Relaxed structures: ThCr2Ge2

In ThCr2Ge2 at 7.5 GPa, every Th atom was replaced by Y or Zr. Each began in the structure of ThCr2Ge2, and the atoms and the lattice relaxed at 7.5 GPa within its symmetry.

YCr2Ge2 (I4/mmm), at 7.5 GPa, spin-polarized, relaxed in PBEsol:
{"group": "I4/mmm", "cell": {"a": 3.828, "c": 10.749}, "sites": [["Cr", "4d", 0, 0.5, 0.25], ["Ge", "4e", 0, 0, 0.386], ["Y", "2a", 0, 0, 0]]}

ZrCr2Ge2 (I4/mmm), at 7.5 GPa, spin-polarized, relaxed in PBEsol:
{"group": "I4/mmm", "cell": {"a": 3.697, "c": 10.724}, "sites": [["Cr", "4d", 0, 0.5, 0.25], ["Ge", "4e", 0, 0, 0.3896], ["Zr", "2a", 0, 0, 0]]}
